Relaxed structures: NbTa3Co7Cu

Shear strain was applied to NbTa3Co7Cu between [1-100] and [0001]. The strain is the decrease of the right angle between them, in hundredths of a radian. Only the atoms relaxed in the strained cells.

NbTa3Co7Cu (P3m1), +1.5% shear strain between [1-100] and [0001], spin-polarized, relaxed in PBEsol (VASP):
{"group": "Cm", "cell": {"a": 8.2, "b": 4.734, "c": 7.621, "beta": 90.86}, "sites": [["Co", "2a", 0, 0, 0.0007], ["Co", "2a", 0.1693, 0, 0.2497], ["Co", "2a", 0.331, 0.5, 0.7505], ["Co", "4b", 0.0839, 0.2529, 0.7542], ["Co", "4b", 0.4159, 0.2466, 0.246], ["Cu", "2a", 0.5, 0.5, 0.5001], ["Nb", "2a", 0.166, 0.5, 0.4317], ["Ta", "2a", 0.1674, 0.5, 0.0578], ["Ta", "2a", 0.3327, 0, 0.9418], ["Ta", "2a", 0.334, 0, 0.5673]]}

NbTa3Co7Cu (P3m1), +3% shear strain between [1-100] and [0001], spin-polarized, relaxed in PBEsol (VASP):
{"group": "Cm", "cell": {"a": 8.2, "b": 4.734, "c": 7.622, "beta": 91.72}, "sites": [["Co", "2a", 0.1696, 0, 0.2521], ["Co", "2a", 0.3306, 0.5, 0.748], ["Co", "2a", 0.5, 0.5, 0.0007], ["Co", "4b", 0.0836, 0.253, 0.7555], ["Co", "4b", 0.4162, 0.2465, 0.2448], ["Cu", "2a", 0, 0, 0.5001], ["Nb", "2a", 0.1652, 0.5, 0.4319], ["Ta", "2a", 0.168, 0.5, 0.0579], ["Ta", "2a", 0.3321, 0, 0.9416], ["Ta", "2a", 0.3348, 0, 0.5672]]}

NbTa3Co7Cu (P3m1), +4.5% shear strain between [1-100] and [0001], spin-polarized, relaxed in PBEsol (VASP):
{"group": "Cm", "cell": {"a": 8.201, "b": 4.734, "c": 7.623, "beta": 92.58}, "sites": [["Co", "2a", 0.1701, 0, 0.2545], ["Co", "2a", 0.3301, 0.5, 0.7453], ["Co", "2a", 0.4998, 0.5, 0.0007], ["Co", "4b", 0.0831, 0.2531, 0.7567], ["Co", "4b", 0.4167, 0.2464, 0.2436], ["Cu", "2a", 0.0002, 0, 0.5001], ["Nb", "2a", 0.1644, 0.5, 0.4321], ["Ta", "2a", 0.1685, 0.5, 0.0582], ["Ta", "2a", 0.3314, 0, 0.9414], ["Ta", "2a", 0.3358, 0, 0.5669]]}
